Relaxed structures: InGaBP3

One point defect at a time was put into InGaBP3: B vacancy; Ga-on-P antisite (next to 3 B); Ga vacancy. The perfect cell has 24 atoms. Its lattice was held, and the atoms relaxed.

InGaBP3 (P3m1), relaxed in PBEsol (VASP):
{"group": "P3m1", "cell": {"a": 3.725, "c": 9.372}, "sites": [["B", "1a", 0, 0, 0.9849], ["Ga", "1c", "2/3", "1/3", 0.6855], ["In", "1b", "1/3", "2/3", 0.3167], ["P", "1a", 0, 0, 0.7767], ["P", "1b", "1/3", "2/3", 0.0472], ["P", "1c", "2/3", "1/3", 0.439]]}

A neutral B vacancy in InGaBP3 (P3m1), 24-atom cell, relaxed in PBEsol (VASP):
{"group": "P3m1", "cell": {"a": 7.449, "c": 9.372}, "sites": [["B", "3d", 0.0232, 0.5116, 0.9804], ["Ga", "1b", "1/3", "2/3", 0.6806], ["Ga", "3d", 0.3114, 0.1557, 0.6946], ["In", "1c", "2/3", "1/3", 0.3188], ["In", "3d", 0.1663, 0.3326, 0.3057], ["P", "1a", 0, 0, 0.8393], ["P", "1b", "1/3", "2/3", 0.4338], ["P", "1c", "2/3", "1/3", 0.0449], ["P", "3d", 0.0002, 0.5001, 0.7727], ["P", "3d", 0.1809, 0.3618, 0.0367], ["P", "3d", 0.3263, 0.1632, 0.4425]]}

A neutral Ga-on-P antisite (next to 3 B) in InGaBP3 (P3m1), 24-atom cell, relaxed in PBEsol (VASP):
{"group": "P3m1", "cell": {"a": 7.449, "c": 9.372}, "sites": [["B", "1b", "1/3", "2/3", 0.986], ["B", "3d", 0.3546, 0.1773, 0.9843], ["Ga", "1a", 0, 0, 0.0357], ["Ga", "1c", "2/3", "1/3", 0.673], ["Ga", "3d", 0.1672, 0.3345, 0.6903], ["In", "1a", 0, 0, 0.307], ["In", "3d", 0.0066, 0.5033, 0.3151], ["P", "1b", "1/3", "2/3", 0.7813], ["P", "1c", "2/3", "1/3", 0.4317], ["P", "3d", 0.1645, 0.3289, 0.4456], ["P", "3d", 0.3403, 0.1702, 0.7801], ["P", "3d", 0.5042, 0.0083, 0.0464]]}

A neutral Ga vacancy in InGaBP3 (P3m1), 24-atom cell, spin-polarized, relaxed in PBEsol (VASP):
{"group": "P3m1", "cell": {"a": 7.449, "c": 9.372}, "sites": [["B", "1a", 0, 0, 0.9841], ["B", "3d", 0.0035, 0.5017, 0.9771], ["Ga", "3d", 0.3406, 0.1703, 0.6911], ["In", "1c", "2/3", "1/3", 0.3114], ["In", "3d", 0.1786, 0.3573, 0.3162], ["P", "1a", 0, 0, 0.7756], ["P", "1b", "1/3", "2/3", 0.4779], ["P", "1c", "2/3", "1/3", 0.0407], ["P", "3d", 0.0302, 0.5151, 0.7712], ["P", "3d", 0.1671, 0.3342, 0.0459], ["P", "3d", 0.3292, 0.1646, 0.4402]]}
